Relaxed structures: GaN

The outermost plane of Ga on both faces of a (001) film of GaN was replaced by Al or Ti. The film has 8 atoms in its cell. They relaxed, at the in-plane lattice that an earlier step gave it.

A (001) film of GaN, about 8 Å thick, relaxed in PBEsol (VASP):
8
Lattice="2.9859 0 0 0 2.9859 0 0 0 19.3342" pbc="T T F"
N 0 0 6.491
Ga 1.493 1.493 6.55
Ga 0 0 8.599
N 1.493 1.493 8.617
N 0 0 10.717
Ga 1.493 1.493 10.735
Ga 0 0 12.785
N 1.493 1.493 12.843

A (001) film of GaN, about 8 Å thick, relaxed in PW91 (SIESTA):
8
Lattice="2.9859 0 0 0 2.9859 0 0 0 19.3342" pbc="T T F"
N 0 0 6.398
Ga 1.493 1.493 6.45
Ga 0 0 8.56
N 1.493 1.493 8.58
N 0 0 10.754
Ga 1.493 1.493 10.775
Ga 0 0 12.884
N 1.493 1.493 12.937

A (001) film of GaN, about 8 Å thick, with Al for the outermost Ga, relaxed in PBEsol (VASP):
8
Lattice="2.9859 0 0 0 2.9859 0 0 0 19.3513" pbc="T T F"
N 0 0 6.536
Al 1.493 1.493 6.645
Ga 0 0 8.622
N 1.493 1.493 8.625
N 0 0 10.726
Ga 1.493 1.493 10.729
Al 0 0 12.706
N 1.493 1.493 12.815

A (001) film of GaN, about 8 Å thick, with Ti for the outermost Ga, relaxed in PBEsol (VASP):
8
Lattice="2.9859 0 0 0 2.9859 0 0 0 19.3513" pbc="T T F"
N 0 0 6.425
Ti 1.493 1.493 6.496
Ga 0 0 8.579
N 1.493 1.493 8.594
N 0 0 10.758
Ga 1.493 1.493 10.772
Ti 0 0 12.856
N 1.493 1.493 12.926

A (001) film of GaN, about 8 Å thick, with Ti for the outermost Ga, relaxed in PW91 (SIESTA):
8
Lattice="2.9859 0 0 0 2.9859 0 0 0 19.3513" pbc="T T F"
N 0 0 6.27
Ti 1.493 1.493 6.366
Ga 0 0 8.523
N 1.493 1.493 8.501
Ga 1.493 1.493 10.828
N 0 0 10.851
Ti 0 0 12.986
N 1.493 1.493 13.081
